Computed properties of Mo8Rh4Al3Ni (I4/mmm)

Mo8Rh4Al3Ni was built from W2RhCo (P4/mmm) by replacing W by Mo, then replacing Co by Al, then replacing 25% of the Al by Ni in an ordered pattern.

How was it computed?
We optimised the atoms and lattice with plane-wave r2SCAN in our DFT code, keeping the symmetry. We then ran the hybrid HSE06 (our DFT code) on the result. For comparison we relaxed it with PBEsol (our DFT code).

Computing times, on virtual CPUs of a shared Intel Xeon server
Method | k-points | One run
r2SCAN (our DFT code) | 6×6×6 | 3.5 min on 2 CPUs
r2SCAN (VASP) | 6×6×6 | not given
PBEsol (our DFT code) | 6×6×6 | 2.9 min on 1 CPU
HSE06 (our DFT code) | 6×6×6 | 11 min on 12 CPUs
One run is the wall time to compute the 16-atom cell from scratch, at fixed geometry with those k-points, plus any analysis of its bands, orbitals and charges, which differs between methods.

The properties listed below are for a state with no moment on Ni. HSE06 tends to make a metal's bands too wide and its moments too large, so a GGA is often nearer to measurement. The density of states is a broadened average over interpolated bands, and can be 20% or more from the value at the Fermi level itself.

Where are the atoms?
The crystal is tetragonal (I4/mmm). Its primitive cell in extended XYZ format, in Å:
16
Lattice="0 5.4271 0 -5.4271 0 0 2.7136 2.7136 7.9176" pbc="T T T"
Ni -4.07 1.357 0
Al -1.357 1.357 0
Al -4.07 4.07 0
Al -1.357 4.07 0
Rh -4.07 1.357 3.916
Rh -1.357 1.357 3.959
Rh 1.357 4.07 3.959
Rh -1.357 4.07 4.001
Mo 0.018 5.445 2.005
Mo -2.732 5.445 2.005
Mo 0.018 2.695 2.005
Mo -2.732 2.695 2.005
Mo -0.018 5.409 5.913
Mo -2.695 5.409 5.913
Mo -0.018 2.732 5.913
Mo -2.695 2.732 5.913

What does the calculation predict?
Formation energy (eV/atom): r2SCAN gives −0.142, PBEsol gives −0.140
Volume per atom (Å³): r2SCAN gives 14.57, PBEsol gives 14.36
Bulk modulus (GPa): PBEsol gives 239
Density of states within 0.4 eV of E_F (states/eV per atom): r2SCAN gives 0.62, HSE06 gives 0.42, PBEsol gives 0.70

It has no band gap in r2SCAN, and the states at the Fermi level are mainly Mo d and Rh d. It has none in HSE06 either.

What is known of its stability?
At 0 K, PBEsol finds no imaginary vibration at the zone centre.